Relaxed structures: Ti2CoAl2

Superlattices of Ti2CoAl2 and Ti2CuAl2 were built with (001) interfaces. Each has n planes of Co and then n of Cu, and n was varied. Each stands free: its atoms and lattice relaxed, so the two kinds of layer share one in-plane lattice. The two pure crystals are given unstrained, in the same structure.

Ti2CoAl2 (I4mm), relaxed in PBEsol (Quantum ESPRESSO):
{"group": "I4mm", "cell": {"a": 2.79, "c": 18.275}, "sites": [["Al", "2a", 0, 0, 0.2172], ["Al", "2a", 0, 0, 0.9957], ["Co", "2a", 0, 0, 0.7975], ["Ti", "2a", 0, 0, 0.3822], ["Ti", "2a", 0, 0, 0.6074]]}

Ti2CoAl2 (I4mm), relaxed in GAM (VASP):
{"group": "I4mm", "cell": {"a": 2.831, "c": 18.026}, "sites": [["Al", "2a", 0, 0, 0.2163], ["Al", "2a", 0, 0, 0.9956], ["Co", "2a", 0, 0, 0.7968], ["Ti", "2a", 0, 0, 0.385], ["Ti", "2a", 0, 0, 0.6063]]}

Ti4CoCuAl4 (P4mm), 2 + 2 superlattice, relaxed in PBEsol (Quantum ESPRESSO):
{"group": "P4mm", "cell": {"a": 2.804, "c": 36.797}, "sites": [["Al", "1a", 0, 0, 0.1034], ["Al", "1a", 0, 0, 0.5015], ["Al", "1a", 0, 0, 0.6104], ["Al", "1a", 0, 0, 0.9948], ["Al", "1b", 0.5, 0.5, 0.2485], ["Al", "1b", 0.5, 0.5, 0.3564], ["Al", "1b", 0.5, 0.5, 0.748], ["Al", "1b", 0.5, 0.5, 0.8575], ["Co", "1a", 0, 0, 0.8973], ["Co", "1b", 0.5, 0.5, 0.6501], ["Cu", "1a", 0, 0, 0.3989], ["Cu", "1b", 0.5, 0.5, 0.146], ["Ti", "1a", 0, 0, 0.1953], ["Ti", "1a", 0, 0, 0.303], ["Ti", "1a", 0, 0, 0.6921], ["Ti", "1a", 0, 0, 0.8032], ["Ti", "1b", 0.5, 0.5, 0.0503], ["Ti", "1b", 0.5, 0.5, 0.4479], ["Ti", "1b", 0.5, 0.5, 0.556], ["Ti", "1b", 0.5, 0.5, 0.9392]]}

Ti4CoCuAl4 (P4mm), 2 + 2 superlattice, relaxed in GAM (VASP):
{"group": "P4mm", "cell": {"a": 2.847, "c": 36.438}, "sites": [["Al", "1a", 0, 0, 0.1007], ["Al", "1a", 0, 0, 0.5032], ["Al", "1a", 0, 0, 0.6113], ["Al", "1a", 0, 0, 0.9936], ["Al", "1b", 0.5, 0.5, 0.2484], ["Al", "1b", 0.5, 0.5, 0.3554], ["Al", "1b", 0.5, 0.5, 0.7485], ["Al", "1b", 0.5, 0.5, 0.857], ["Co", "1a", 0, 0, 0.8967], ["Co", "1b", 0.5, 0.5, 0.6508], ["Cu", "1a", 0, 0, 0.399], ["Cu", "1b", 0.5, 0.5, 0.1445], ["Ti", "1a", 0, 0, 0.1961], ["Ti", "1a", 0, 0, 0.3023], ["Ti", "1a", 0, 0, 0.6943], ["Ti", "1a", 0, 0, 0.803], ["Ti", "1b", 0.5, 0.5, 0.0478], ["Ti", "1b", 0.5, 0.5, 0.4503], ["Ti", "1b", 0.5, 0.5, 0.5571], ["Ti", "1b", 0.5, 0.5, 0.94]]}

Ti2CuAl2 (I4mm), relaxed in PBEsol (Quantum ESPRESSO):
{"group": "I4mm", "cell": {"a": 2.826, "c": 18.417}, "sites": [["Al", "2a", 0, 0, 0.211], ["Al", "2a", 0, 0, 0.9972], ["Cu", "2a", 0, 0, 0.7946], ["Ti", "2a", 0, 0, 0.3921], ["Ti", "2a", 0, 0, 0.605]]}

Ti2CuAl2 (I4mm), relaxed in GAM (VASP):
{"group": "I4mm", "cell": {"a": 2.863, "c": 18.426}, "sites": [["Al", "2a", 0, 0, 0.2083], ["Al", "2a", 0, 0, 0.9983], ["Cu", "2a", 0, 0, 0.794], ["Ti", "2a", 0, 0, 0.3954], ["Ti", "2a", 0, 0, 0.6041]]}
